Computed properties of Zn3AsBi (Cmme)

Zn3AsBi was derived from Cd3AsSb (Cmme; itself made from Cd3As2 by substitution) by replacing Sb by Bi, then replacing Cd by Zn.

Method
Structure relaxed by PBE in the program VASP.

Computing times, on virtual CPUs of a shared server
Method | k-points | One run
PBE (VASP) | 5×5×5 | 3.6 min on 1 CPU
One run is the wall time to compute the 10-atom cell from scratch, at fixed geometry with those k-points, plus any analysis of its bands, orbitals and charges, which differs between methods.

A machine-learned potential finds that this structure, once disturbed, distorts and gains at least 73 meV per atom. The density of states is a broadened average over interpolated bands, and can be 20% or more from the value at the Fermi level itself.

Properties
Property | PBE
Formation energy (eV/atom) | 0.114
Volume per atom (Å³) | 24.34
Density of states at E_F (states/eV per atom) | 0.25

It has no band gap in PBE. Local-orbital AM05 in the program SIESTA has no result, as it relaxes the crystal to another structure. The machine-learned potential MACE-MPA-0 has no result, as it relaxes the parent to another structure.

Stability
In PBE it is unstable against its elements.

Structure
The crystal is orthorhombic (Cmme). Its primitive cell in fractional coordinates:
a, b, c = 6.061, 6.061, 6.72 Å; α, β, γ = 90°, 90°, 99.66°
As 0 0 0
As 0.5 0.5 0
Zn 0.75 0.75 0.2466
Zn 0.25 0.75 0.8388
Zn 0.25 0.25 0.7534
Zn 0.75 0.25 0.1612
Zn 0.75 0.75 0.7534
Zn 0.25 0.25 0.2466
Bi 0 0.5 0.5
Bi 0.5 0 0.5